Relaxed structures: TiCu9In2

One point defect at a time was put into TiCu9In2: In vacancy; Ti-on-In antisite; Cu-on-In antisite. The perfect cell has 36 atoms. Its lattice was held, and the atoms relaxed.

TiCu9In2 (C2/m), relaxed in r2SCAN:
{"group": "C2/m", "cell": {"a": 8.429, "b": 4.866, "c": 8.527, "beta": 109.24}, "sites": [["Cu", "2d", 0, 0.5, 0.5], ["Cu", "4i", 0.0836, 0.5, 0.2474], ["Cu", "4i", 0.1666, 0.5, 0.9992], ["Cu", "8j", 0.1682, 0.2482, 0.7523], ["In", "4i", 0.1374, 0, 0.4125], ["Ti", "2a", 0, 0, 0]]}

TiCu9In2 (C2/m), relaxed in PBEsol:
{"group": "C2/m", "cell": {"a": 8.389, "b": 4.843, "c": 8.497, "beta": 109.21}, "sites": [["Cu", "2d", 0, 0.5, 0.5], ["Cu", "4i", 0.0836, 0.5, 0.2475], ["Cu", "4i", 0.1666, 0.5, 0.9994], ["Cu", "8j", 0.1681, 0.2482, 0.7522], ["In", "4i", 0.1374, 0, 0.4125], ["Ti", "2a", 0, 0, 0]]}

TiCu9In2 (C2/m), relaxed in r2SCAN+rVV10:
{"group": "C2/m", "cell": {"a": 8.395, "b": 4.847, "c": 8.483, "beta": 109.26}, "sites": [["Cu", "2d", 0, 0.5, 0.5], ["Cu", "4i", 0.0838, 0.5, 0.2477], ["Cu", "4i", 0.1665, 0.5, 0.9991], ["Cu", "8j", 0.1681, 0.248, 0.752], ["In", "4i", 0.1377, 0, 0.4133], ["Ti", "2a", 0, 0, 0]]}

A neutral In vacancy in TiCu9In2 (C2/m), 36-atom cell, relaxed in r2SCAN:
35
Lattice="7.2995 -4.2144 0 0 8.4287 0 -2.4332 1.4048 8.0507" pbc="T T T"
Cu 4.928 -2.845 0.057
Cu 2.404 -1.388 0.072
Cu 2.401 1.418 0.057
Cu 7.272 1.426 0.057
Cu -0.004 2.774 0.061
Cu 4.895 2.83 0.061
Cu 3.662 -2.114 2.019
Cu 3.643 2.103 2.031
Cu 0 4.222 2.031
Cu 6.085 -2.121 2.076
Cu 2.425 0.011 2.06
Cu 1.219 2.097 2.072
Cu 6.093 2.11 2.072
Cu 4.879 4.219 2.076
Cu 1.203 6.323 2.06
In 4.865 -0.003 3.383
In 2.435 4.217 3.383
Cu 2.454 -1.417 4.06
Cu 4.835 2.78 4.075
Cu 0.01 2.852 4.075
In 5.021 -2.899 4.59
In 2.279 1.313 4.596
In 0.003 5.799 4.596
Cu 3.679 -0.724 6.066
Cu 0.001 1.408 6.121
Cu 4.83 1.394 6.107
Cu 1.208 3.548 6.107
Cu 3.615 3.487 6.072
Cu -1.213 3.555 6.072
Cu 2.467 5.604 6.066
Cu -1.219 7.724 6.121
Cu 1.223 -0.706 6.152
Ti 4.874 -2.814 7.674
Ti 2.424 1.402 7.67
Ti -0.002 5.628 7.67

A neutral In vacancy in TiCu9In2 (C2/m), 36-atom cell, relaxed in PBEsol:
35
Lattice="7.265 -4.1944 0 0 8.3889 0 -2.4217 1.3981 8.0241" pbc="T T T"
Cu 4.904 -2.831 0.053
Cu 2.393 -1.382 0.066
Cu 2.39 1.411 0.054
Cu 7.237 1.419 0.054
Cu -0.004 2.76 0.056
Cu 4.872 2.818 0.056
Cu 3.645 -2.104 2.008
Cu 3.626 2.094 2.02
Cu 0 4.201 2.02
Cu 6.058 -2.114 2.069
Cu 2.41 0.011 2.052
Cu 1.211 2.083 2.066
Cu 6.066 2.104 2.066
Cu 4.86 4.199 2.069
Cu 1.195 6.297 2.052
In 4.842 -0.003 3.361
In 2.424 4.197 3.361
Cu 2.444 -1.411 4.046
Cu 0.011 2.842 4.061
Cu 4.809 2.764 4.061
In 5.001 -2.887 4.576
In 2.264 1.305 4.583
In 0.002 5.776 4.583
Cu 3.663 -0.722 6.043
Cu -1.206 3.54 6.05
Cu 3.596 3.469 6.05
Cu 2.457 5.577 6.043
Cu 1.218 -0.703 6.128
Cu 0.001 1.402 6.098
Cu 4.805 1.387 6.086
Cu 1.201 3.534 6.086
Cu -1.214 7.687 6.098
Ti 4.852 -2.801 7.67
Ti 2.412 1.395 7.674
Ti -0.002 5.602 7.674

A neutral In vacancy in TiCu9In2 (C2/m), 36-atom cell, relaxed in r2SCAN+rVV10:
35
Lattice="7.2704 -4.1976 0 0 8.3952 0 -2.4235 1.3992 8.0079" pbc="T T T"
Cu 4.907 -2.833 0.052
Cu 2.398 -1.384 0.069
Cu 2.395 1.415 0.051
Cu 7.242 1.416 0.051
Cu -0.004 2.767 0.058
Cu 4.872 2.818 0.058
Cu 3.649 -2.107 2.007
Cu 2.411 0.012 2.045
Cu 3.628 2.095 2.021
Cu 0 4.206 2.021
Cu 1.195 6.301 2.045
Cu 6.063 -2.116 2.063
Cu 1.213 2.087 2.059
Cu 6.07 2.103 2.059
Cu 4.864 4.203 2.063
In 4.845 -0.003 3.368
In 2.426 4.201 3.368
Cu 2.441 -1.41 4.035
Cu 0.009 2.836 4.051
Cu 4.819 2.772 4.051
In 4.997 -2.885 4.569
In 2.272 1.309 4.573
In 0.003 5.773 4.573
Cu 3.666 -0.721 6.028
Cu -1.208 3.541 6.035
Cu 3.6 3.473 6.035
Cu 2.458 5.581 6.028
Cu 1.218 -0.703 6.113
Cu 0.001 1.401 6.084
Cu 4.811 1.387 6.066
Cu 1.204 3.535 6.066
Cu -1.213 7.694 6.084
Ti 4.855 -2.803 7.668
Ti 2.414 1.395 7.658
Ti -0.001 5.607 7.658

A neutral Ti-on-In antisite in TiCu9In2 (C2/m), 36-atom cell, relaxed in r2SCAN:
36
Lattice="7.2995 -4.2144 0 0 8.4287 0 -2.4332 1.4048 8.0507" pbc="T T T"
Cu 4.856 -2.804 0.012
Cu 2.421 -1.398 0.017
Cu 2.429 1.395 0.019
Cu 0.011 2.823 0.031
Cu 4.86 2.794 0.031
Cu 0.006 5.628 0.019
Ti -0.02 0.011 0.326
Cu 6.096 -2.15 2.022
Cu 3.658 -2.112 1.997
Cu 2.386 0.007 2.036
Cu 1.203 2.062 2.04
Cu 3.644 2.095 2.016
Cu 6.115 2.141 2.04
Cu 0.007 4.226 2.016
Cu 4.911 4.224 2.022
Cu 1.187 6.359 2.036
In 4.869 -0.014 3.271
In 2.446 4.219 3.271
Ti -0.014 0.008 3.401
Cu 2.452 -1.416 4.049
Cu -0.013 2.807 4.043
Cu 4.862 2.822 4.043
In 2.394 1.376 4.631
In 0.006 5.667 4.631
In 4.91 -2.835 4.694
Cu 1.214 -0.701 6.056
Cu 3.68 -0.721 6.076
Cu 0.011 1.397 6.055
Cu 4.838 1.394 6.064
Cu 1.211 3.542 6.064
Cu 3.619 3.483 6.069
Cu -1.207 3.553 6.069
Cu 2.464 5.602 6.076
Cu -1.204 7.721 6.055
Ti 2.42 1.399 7.743
Ti -0.001 5.633 7.743

A neutral Ti-on-In antisite in TiCu9In2 (C2/m), 36-atom cell, relaxed in PBEsol:
36
Lattice="7.265 -4.1944 0 0 8.3889 0 -2.4217 1.3981 8.0241" pbc="T T T"
Cu 4.833 -2.79 0.013
Cu 2.41 -1.392 0.017
Cu 2.418 1.389 0.019
Cu 0.011 2.809 0.029
Cu 4.838 2.78 0.029
Cu 0.006 5.6 0.019
Ti -0.021 0.012 0.299
Cu 3.64 -2.102 1.993
Cu 6.069 -2.142 2.016
Cu 2.373 0.007 2.03
Cu 1.197 2.051 2.033
Cu 3.627 2.086 2.01
Cu 6.087 2.132 2.033
Cu 0.007 4.205 2.01
Cu 4.889 4.204 2.016
Cu 1.18 6.331 2.03
In 4.845 -0.013 3.262
In 2.434 4.199 3.262
Ti -0.014 0.008 3.39
Cu 2.438 -1.408 4.035
Cu -0.013 2.79 4.029
Cu 4.842 2.811 4.029
In 2.381 1.369 4.62
In 0.005 5.642 4.62
In 4.888 -2.822 4.683
Cu 1.207 -0.697 6.036
Cu 0.01 1.391 6.035
Cu 4.814 1.388 6.042
Cu -1.2 3.536 6.047
Cu 1.205 3.526 6.042
Cu 3.602 3.466 6.047
Cu -1.199 7.685 6.035
Cu 3.662 -0.718 6.055
Cu 2.452 5.577 6.055
Ti 2.413 1.392 7.729
Ti 0.001 5.603 7.729

A neutral Ti-on-In antisite in TiCu9In2 (C2/m), 36-atom cell, relaxed in r2SCAN+rVV10:
36
Lattice="7.2704 -4.1976 0 0 8.3952 0 -2.4235 1.3992 8.0079" pbc="T T T"
Cu 4.837 -2.792 0.011
Cu 2.414 -1.394 0.02
Cu 2.419 1.391 0.018
Cu 0.01 2.811 0.032
Cu 4.841 2.783 0.032
Cu 0.005 5.605 0.018
Ti -0.016 0.009 0.268
Cu 3.645 -2.104 1.991
Cu 6.072 -2.142 2.013
Cu 2.378 0.008 2.026
Cu 1.2 2.056 2.029
Cu 3.629 2.086 2.007
Cu 6.09 2.13 2.029
Cu 0.008 4.209 2.007
Cu 4.89 4.208 2.013
Cu 1.182 6.332 2.026
In 4.849 -0.013 3.268
In 2.436 4.202 3.268
Ti -0.013 0.008 3.382
Cu 2.441 -1.409 4.026
Cu -0.012 2.796 4.021
Cu 4.843 2.81 4.021
In 2.383 1.37 4.608
In 0.005 5.646 4.608
In 4.89 -2.823 4.667
Cu 1.207 -0.697 6.021
Cu 3.666 -0.719 6.041
Cu 0.008 1.391 6.023
Cu 4.817 1.388 6.028
Cu -1.204 3.538 6.034
Cu 1.207 3.529 6.028
Cu 3.604 3.471 6.034
Cu 2.455 5.58 6.041
Cu -1.2 7.693 6.023
Ti 2.412 1.395 7.722
Ti -0.002 5.609 7.722

A neutral Cu-on-In antisite in TiCu9In2 (C2/m), 36-atom cell, relaxed in r2SCAN:
36
Lattice="7.2995 -4.2144 0 0 8.4287 0 -2.4332 1.4048 8.0507" pbc="T T T"
Cu 2.406 -1.389 0.003
Ti 4.852 -0.009 0.22
Ti 2.434 4.231 0.22
Ti -0.002 0.001 0.481
Cu 3.657 -2.111 1.964
Cu 6.09 -2.139 1.993
Cu 2.403 0.018 1.992
Cu 1.21 2.079 1.992
Cu 3.647 2.109 1.973
Cu 6.104 2.127 1.992
Cu -0.003 4.216 1.973
Cu 4.897 4.224 1.993
Cu 1.186 6.339 1.992
Cu -0.002 0.001 3.201
In 4.866 -0.002 3.359
In 2.435 4.216 3.359
Cu 2.388 -1.379 3.999
Cu 0.004 2.764 4.004
Cu 4.908 2.829 4.004
In 4.98 -2.875 4.642
In 2.322 1.338 4.634
In 0.002 5.748 4.634
Cu 3.677 -0.716 5.989
Cu 4.84 1.391 6.014
Cu -1.21 3.549 5.994
Cu 1.215 3.541 6.014
Cu 3.621 3.488 5.994
Cu 2.459 5.603 5.989
Cu 1.217 -0.703 6.093
Cu 0.008 1.399 6.065
Cu -1.207 7.722 6.065
Cu 2.486 -1.435 8.018
Cu 4.866 -0.018 8.019
Cu -0.014 2.839 8.02
Cu 4.834 2.807 8.02
Cu 2.449 4.224 8.019

A neutral Cu-on-In antisite in TiCu9In2 (C2/m), 36-atom cell, relaxed in PBEsol:
36
Lattice="7.265 -4.1944 0 0 8.3889 0 -2.4217 1.3981 8.0241" pbc="T T T"
Cu 2.394 -1.382 0.004
Ti 4.829 -0.011 0.171
Ti 2.424 4.213 0.171
Ti -0.001 0.001 0.468
Cu 3.639 -2.101 1.961
Cu 6.062 -2.13 1.989
Cu 2.39 0.017 1.989
Cu 1.204 2.068 1.989
Cu 3.63 2.099 1.971
Cu 6.076 2.118 1.989
Cu -0.002 4.196 1.971
Cu 4.876 4.204 1.989
Cu 1.18 6.31 1.989
Cu -0.003 0.002 3.209
In 4.843 -0.003 3.339
In 2.424 4.196 3.339
Cu 2.378 -1.373 3.989
Cu 0.004 2.751 3.992
Cu 4.884 2.816 3.992
In 4.952 -2.859 4.639
In 2.315 1.334 4.624
In 0.002 5.717 4.624
Cu 3.659 -0.713 5.974
Cu 0.008 1.392 6.044
Cu 4.816 1.385 5.998
Cu -1.204 3.533 5.977
Cu 1.208 3.525 5.998
Cu 3.603 3.471 5.977
Cu 2.447 5.577 5.974
Cu -1.202 7.686 6.044
Cu 1.211 -0.699 6.073
Cu 2.472 -1.427 7.997
Cu 4.844 -0.017 7.997
Cu -0.014 2.822 7.999
Cu 4.814 2.795 7.999
Cu 2.437 4.202 7.997

A neutral Cu-on-In antisite in TiCu9In2 (C2/m), 36-atom cell, relaxed in r2SCAN+rVV10:
36
Lattice="7.2704 -4.1976 0 0 8.3952 0 -2.4235 1.3992 8.0079" pbc="T T T"
Cu 2.395 -1.383 0.004
Ti 4.837 -0.01 0.176
Ti 2.427 4.211 0.176
Ti 0.001 0 0.473
Cu 3.643 -2.103 1.957
Cu 6.066 -2.131 1.988
Cu 2.392 0.018 1.988
Cu 1.206 2.069 1.987
Cu 3.631 2.099 1.966
Cu 6.081 2.118 1.987
Cu -0.002 4.201 1.966
Cu 4.879 4.207 1.988
Cu 1.18 6.315 1.988
Cu -0.003 0.001 3.221
In 4.846 -0.003 3.337
In 2.425 4.2 3.337
Cu 2.382 -1.375 3.98
Cu 0.005 2.758 3.984
Cu 4.884 2.814 3.984
In 4.954 -2.86 4.615
In 2.318 1.337 4.608
In 0.001 5.719 4.608
Cu 3.661 -0.712 5.96
Cu 0.006 1.392 6.027
Cu 4.82 1.386 5.987
Cu -1.207 3.536 5.963
Cu 1.21 3.527 5.987
Cu 3.605 3.475 5.963
Cu 2.447 5.58 5.96
Cu -1.202 7.694 6.027
Cu 1.21 -0.699 6.057
Cu 2.475 -1.429 7.977
Cu 4.847 -0.021 7.982
Cu -0.016 2.821 7.979
Cu 4.819 2.801 7.979
Cu 2.442 4.208 7.982
